Relaxed structures: WMo3S8

A uniaxial stress strained WMo3S8 along [010]. Positive strain is tensile. Indices refer to the conventional cell of the ordered crystal (Cm). On the hexagonal axes of the simpler crystal in which Mo and W aren't told apart, [010] is of the type <11-20>. The atoms and the rest of the lattice relaxed, so that the only stress is the imposed one.

WMo3S8 (Cm), -2% uniaxial strain along [010], relaxed in PBE+D3(BJ) (VASP):
{"group": "Cm", "cell": {"a": 12.191, "b": 3.09, "c": 10.974, "beta": 98.94}, "sites": [["Mo", "2a", 0.0003, 0.5, 0.2507], ["Mo", "2a", 0.0004, 0.5, 0.7499], ["Mo", "2a", 0.0004, 0, 0.5004], ["S", "2a", 0.1309, 0, 0.6886], ["S", "2a", 0.1309, 0.5, 0.4389], ["S", "2a", 0.1311, 0, 0.1894], ["S", "2a", 0.1311, 0.5, 0.9392], ["S", "2a", 0.3694, 0.5, 0.1442], ["S", "2a", 0.3695, 0, 0.8939], ["S", "2a", 0.3698, 0, 0.3939], ["S", "2a", 0.3698, 0.5, 0.6436], ["W", "2a", 0.0004, 0, 0.0013]]}

WMo3S8 (Cm), -1% uniaxial strain along [010], relaxed in PBE+D3(BJ) (VASP):
{"group": "Cm", "cell": {"a": 12.162, "b": 3.122, "c": 10.95, "beta": 98.8}, "sites": [["Mo", "2a", 0.0003, 0.5, 0.2505], ["Mo", "2a", 0.0004, 0.5, 0.7497], ["Mo", "2a", 0.0004, 0, 0.5001], ["S", "2a", 0.1308, 0, 0.6884], ["S", "2a", 0.1308, 0.5, 0.4386], ["S", "2a", 0.131, 0, 0.1891], ["S", "2a", 0.131, 0.5, 0.9389], ["S", "2a", 0.3695, 0.5, 0.1447], ["S", "2a", 0.3696, 0, 0.8944], ["S", "2a", 0.3699, 0, 0.3944], ["S", "2a", 0.3699, 0.5, 0.6441], ["W", "2a", 0.0004, 0, 0.001]]}

WMo3S8 (Cm), +1% uniaxial strain along [010], relaxed in PBE+D3(BJ) (VASP):
{"group": "Cm", "cell": {"a": 12.104, "b": 3.185, "c": 10.9, "beta": 98.47}, "sites": [["Mo", "2a", 0.0003, 0.5, 0.25], ["Mo", "2a", 0.0004, 0.5, 0.7491], ["Mo", "2a", 0.0004, 0, 0.4997], ["S", "2a", 0.1306, 0.5, 0.4381], ["S", "2a", 0.1306, 0, 0.6878], ["S", "2a", 0.1308, 0, 0.1885], ["S", "2a", 0.1308, 0.5, 0.9383], ["S", "2a", 0.3697, 0.5, 0.1458], ["S", "2a", 0.3699, 0, 0.8955], ["S", "2a", 0.3701, 0, 0.3955], ["S", "2a", 0.3701, 0.5, 0.6452], ["W", "2a", 0.0004, 0, 0.0005]]}

WMo3S8 (Cm), +2% uniaxial strain along [010], relaxed in PBE+D3(BJ) (VASP):
{"group": "Cm", "cell": {"a": 12.073, "b": 3.216, "c": 10.873, "beta": 98.29}, "sites": [["Mo", "2a", 0.0003, 0.5, 0.2498], ["Mo", "2a", 0.0004, 0, 0.4994], ["Mo", "2a", 0.0004, 0.5, 0.7489], ["S", "2a", 0.1305, 0.5, 0.4377], ["S", "2a", 0.1306, 0, 0.6874], ["S", "2a", 0.1307, 0, 0.1882], ["S", "2a", 0.1307, 0.5, 0.938], ["S", "2a", 0.3698, 0.5, 0.1463], ["S", "2a", 0.37, 0, 0.8961], ["S", "2a", 0.3701, 0, 0.3961], ["S", "2a", 0.3701, 0.5, 0.6458], ["W", "2a", 0.0004, 0, 0.0002]]}

WMo3S8 (Cm), +2% uniaxial strain along [010], other dimensions held, relaxed in PBE+D3(BJ) (VASP):
{"group": "Cm", "cell": {"a": 12.132, "b": 3.216, "c": 10.925, "beta": 98.64}, "sites": [["Mo", "2a", 0.0003, 0.5, 0.2499], ["Mo", "2a", 0.0004, 0, 0.4995], ["Mo", "2a", 0.0004, 0.5, 0.749], ["S", "2a", 0.1299, 0.5, 0.4384], ["S", "2a", 0.1299, 0, 0.6881], ["S", "2a", 0.1301, 0, 0.1888], ["S", "2a", 0.1301, 0.5, 0.9387], ["S", "2a", 0.3704, 0.5, 0.1456], ["S", "2a", 0.3706, 0, 0.8954], ["S", "2a", 0.3708, 0.5, 0.645], ["S", "2a", 0.3708, 0, 0.3954], ["W", "2a", 0.0004, 0, 0.0003]]}
